Computed properties of Sc6Al2N (Fm-3m)

The starting structure is a calculated one from the Alexandria database (agm005745996).

r2SCAN: meta-GGA DFT, gave the structure
HSE06: hybrid DFT, relaxed for itself
PBEsol: plane-wave DFT, relaxed for itself

Computing times, on virtual CPUs of a shared AMD EPYC server
Method | k-points | One run
r2SCAN | 7×7×7 | 24 s on 1 CPU
PBEsol | 7×7×7 | 16 s on 1 CPU
r2SCAN+SOC | 7×7×7 | 71 s on 2 CPUs
HSE06 | 7×7×7 | 30 s on 8 CPUs
One run is the wall time to compute the 9-atom cell from scratch, at fixed geometry with those k-points, plus any analysis of its bands, orbitals and charges, which differs between methods.

HSE06 tends to make a metal's bands too wide and its moments too large, so a GGA is often nearer to measurement. The density of states is a broadened average over interpolated bands, and can be 20% or more from the value at the Fermi level itself.

The crystal is cubic (Fm-3m). Its primitive cell in POSCAR format:
Sc6Al2N
1.0
0 4.4328 4.4328
4.4328 0 4.4328
4.4328 4.4328 0
N Al Sc
1 2 6
Direct
0 0 0
0.25 0.25 0.25
0.75 0.75 0.75
0.7548 0.2452 0.2452
0.2452 0.7548 0.7548
0.2452 0.7548 0.2452
0.7548 0.2452 0.7548
0.2452 0.2452 0.7548
0.7548 0.7548 0.2452

Formation energy (eV/atom): r2SCAN gives −0.773, HSE06 gives −0.746, PBEsol gives −0.738
Volume per atom (Å³): r2SCAN gives 19.36, HSE06 gives 19.38, PBEsol gives 18.82
Bulk modulus (GPa): r2SCAN gives 83, PBEsol gives 83
Density of states within 0.4 eV of E_F (states/eV per atom): r2SCAN gives 0.86, HSE06 gives 0.71, PBEsol gives 0.83
Shear modulus (GPa): r2SCAN gives 56, PBEsol gives 58
Debye temperature from elasticity (K): r2SCAN gives 513, PBEsol gives 520

It has no band gap in r2SCAN, and the states at the Fermi level are mainly Sc d. It has none in HSE06 either.

At 0 K, PBEsol finds no imaginary vibration at the zone centre.